Crystal record: Ag2CoAl3 (P4/mmm)

Ag2CoAl3 was modelled from Ir2CoAl3 (P4/mmm) by replacing Ir by Ag.

Structure relaxed by r2SCAN in our DFT code. Relaxed separately: the hybrid HSE06 (our DFT code), PBEsol (our DFT code) and the machine-learned potential PET-OMat-S.

Computing times, on virtual CPUs of a shared AMD EPYC server
Method | k-points | One run
r2SCAN (our DFT code) | 12×12×4 | 70 s on 1 CPU
PBEsol (our DFT code) | 12×12×4 | 43 s on 1 CPU
r2SCAN+SOC (VASP) | 12×12×4 | not given
MS0 (VASP) | 12×12×4 | not given
r2SCAN+rVV10 (our DFT code) | 12×12×4 | 49 s on 1 CPU
HISS (our DFT code) | 10×10×3 | 61 s on 6 CPUs
HSE06 (our DFT code) | 10×10×3 | 53 s on 6 CPUs
PET-OMat-S | n/a | under 1 s on 1 CPU
PBEsol+DMFT (w2dynamics) | 16×16×6 | not given
One run is the wall time to compute the 6-atom cell from scratch, at fixed geometry with those k-points, plus any analysis of its bands, orbitals and charges, which differs between methods. DMFT's k-points and times are for primitive cells, which can have fewer atoms, and one run covers its bands and all the iterations of its loop.

r2SCAN tends to overstate a metal's moments. HSE06 tends to make a metal's bands too wide and its moments too large, so a GGA is often nearer to measurement. The density of states is a broadened average over interpolated bands, and can be 20% or more from the value at the Fermi level itself. Bulk Ag2CoAl3 was computed with parallel spins. At its relaxed geometry under PBEsol, one antiparallel start ends within 15 meV per magnetic atom, so the true order is left open. That test may not hold for r2SCAN, which finds much larger moments.

The crystal is tetragonal, P4/mmm (No. 123), with a = 2.937 Å, c = 10.118 Å. Its sites are Al 1d (1/2, 1/2, 1/2), 2h (1/2, 1/2, 0.1321); Co 1a (0, 0, 0); Ag 2g (0, 0, 0.3171).

Property | r2SCAN | HSE06 | PBEsol | PET-OMat-S
Formation energy (eV/atom) | −0.192 | −0.212 | −0.247 | −0.216
Spin moment per atom (μB) | 0.13 | 0.17 | 0.09 | n/a
Volume per atom (Å³) | 14.54 | 14.72 | 14.35 | 15.02
Bulk modulus (GPa) | n/a | 116 | 129 | 102
Density of states at E_F (states/eV per atom) | 0.20 | 0.13 | 0.33 | n/a
Shear modulus (GPa) | n/a | n/a | 52 | 27
Debye temperature from elasticity (K) | n/a | n/a | 378 | 277
Highest phonon at Γ (cm⁻¹) | 377 | 377 | 362 | 312

It has no band gap in r2SCAN, and the states at the Fermi level are mainly Al p and Co d. It has none in HISS or HSE06 either. Dynamical mean-field theory (PBEsol+DMFT in w2dynamics; U = 7.3 eV and J = 0.88 eV on Co d) describes the paramagnet at 600 K. Such results depend on U and J. The paramagnet is a Fermi liquid. It has a mass enhancement of 1.5 and no large unscreened d moment.

At 0 K, r2SCAN finds no imaginary vibration at the zone centre.